Relaxed structures: MgHf3N4

In MgHf3N4, every Mg atom was replaced by Cu or Cd. Each began in the structure of MgHf3N4, and the atoms and the lattice relaxed within its symmetry.

MgHf3N4 (Pm-3m), relaxed in r2SCAN (VASP):
{"group": "Pm-3m", "cell": {"a": 4.472}, "sites": [["Hf", "3c", 0, 0.5, 0.5], ["Mg", "1a", 0, 0, 0], ["N", "1b", 0.5, 0.5, 0.5], ["N", "3d", 0, 0, 0.5]]}

MgHf3N4 (Pm-3m), relaxed in PBEsol (VASP):
{"group": "Pm-3m", "cell": {"a": 4.456}, "sites": [["Hf", "3c", 0, 0.5, 0.5], ["Mg", "1a", 0, 0, 0], ["N", "1b", 0.5, 0.5, 0.5], ["N", "3d", 0, 0, 0.5]]}

MgHf3N4 (Pm-3m), relaxed in LDA (GPAW):
{"group": "Pm-3m", "cell": {"a": 4.431}, "sites": [["Hf", "3c", 0, 0.5, 0.5], ["Mg", "1a", 0, 0, 0], ["N", "1b", 0.5, 0.5, 0.5], ["N", "3d", 0, 0, 0.5]]}

MgHf3N4 (Pm-3m), relaxed in mBEEF (VASP):
{"group": "Pm-3m", "cell": {"a": 4.45}, "sites": [["Hf", "3c", 0, 0.5, 0.5], ["Mg", "1a", 0, 0, 0], ["N", "1b", 0.5, 0.5, 0.5], ["N", "3d", 0, 0, 0.5]]}

CuHf3N4 (Pm-3m), relaxed in r2SCAN (VASP):
{"group": "Pm-3m", "cell": {"a": 4.463}, "sites": [["Cu", "1a", 0, 0, 0], ["Hf", "3c", 0, 0.5, 0.5], ["N", "1b", 0.5, 0.5, 0.5], ["N", "3d", 0, 0, 0.5]]}

CuHf3N4 (Pm-3m), relaxed in LDA (GPAW):
{"group": "Pm-3m", "cell": {"a": 4.418}, "sites": [["Cu", "1a", 0, 0, 0], ["Hf", "3c", 0, 0.5, 0.5], ["N", "1b", 0.5, 0.5, 0.5], ["N", "3d", 0, 0, 0.5]]}

CdHf3N4 (Pm-3m), relaxed in r2SCAN (VASP):
{"group": "Pm-3m", "cell": {"a": 4.564}, "sites": [["Cd", "1a", 0, 0, 0], ["Hf", "3c", 0, 0.5, 0.5], ["N", "1b", 0.5, 0.5, 0.5], ["N", "3d", 0, 0, 0.5]]}

CdHf3N4 (Pm-3m), relaxed in LDA (GPAW):
{"group": "Pm-3m", "cell": {"a": 4.511}, "sites": [["Cd", "1a", 0, 0, 0], ["Hf", "3c", 0, 0.5, 0.5], ["N", "1b", 0.5, 0.5, 0.5], ["N", "3d", 0, 0, 0.5]]}

CdHf3N4 (Pm-3m), relaxed in mBEEF (VASP):
{"group": "Pm-3m", "cell": {"a": 4.545}, "sites": [["Cd", "1a", 0, 0, 0], ["Hf", "3c", 0, 0.5, 0.5], ["N", "1b", 0.5, 0.5, 0.5], ["N", "3d", 0, 0, 0.5]]}

CdHf3N4 (Pm-3m), relaxed in rSCAN (VASP):
{"group": "Pm-3m", "cell": {"a": 4.559}, "sites": [["Cd", "1a", 0, 0, 0], ["Hf", "3c", 0, 0.5, 0.5], ["N", "1b", 0.5, 0.5, 0.5], ["N", "3d", 0, 0, 0.5]]}
